Relaxed structures: InGaSe2

In InGaSe2, every Se atom was replaced by S or Te. Each began in the structure of InGaSe2, and the atoms and the lattice relaxed within its symmetry.

InGaS2 (P-3m1), relaxed in PBE+D3(BJ) (VASP):
{"group": "P-3m1", "cell": {"a": 3.723, "c": 31.742}, "sites": [["Ga", "2d", "1/3", "2/3", 0.0805], ["Ga", "2d", "1/3", "2/3", 0.6695], ["In", "2d", "1/3", "2/3", 0.1632], ["In", "2d", "1/3", "2/3", 0.5867], ["S", "2d", "1/3", "2/3", 0.298], ["S", "2d", "1/3", "2/3", 0.4533], ["S", "2d", "1/3", "2/3", 0.7967], ["S", "2d", "1/3", "2/3", 0.952]]}

InGaTe2 (P-3m1), relaxed in PBE+D3(BJ) (VASP):
{"group": "P-3m1", "cell": {"a": 4.188, "c": 34.32}, "sites": [["Ga", "2d", "1/3", "2/3", 0.0842], ["Ga", "2d", "1/3", "2/3", 0.6657], ["In", "2d", "1/3", "2/3", 0.1606], ["In", "2d", "1/3", "2/3", 0.5895], ["Te", "2d", "1/3", "2/3", 0.2981], ["Te", "2d", "1/3", "2/3", 0.4534], ["Te", "2d", "1/3", "2/3", 0.7966], ["Te", "2d", "1/3", "2/3", 0.952]]}

InGaS2 (P-3m1), held on the lattice of InGaSe2, relaxed in PBE+D3(BJ) (VASP):
{"group": "P-3m1", "cell": {"a": 3.893, "c": 32.825}, "sites": [["Ga", "2d", "1/3", "2/3", 0.0835], ["Ga", "2d", "1/3", "2/3", 0.6669], ["In", "2d", "1/3", "2/3", 0.1643], ["In", "2d", "1/3", "2/3", 0.5861], ["S", "2d", "1/3", "2/3", 0.3037], ["S", "2d", "1/3", "2/3", 0.4499], ["S", "2d", "1/3", "2/3", 0.7996], ["S", "2d", "1/3", "2/3", 0.946]]}
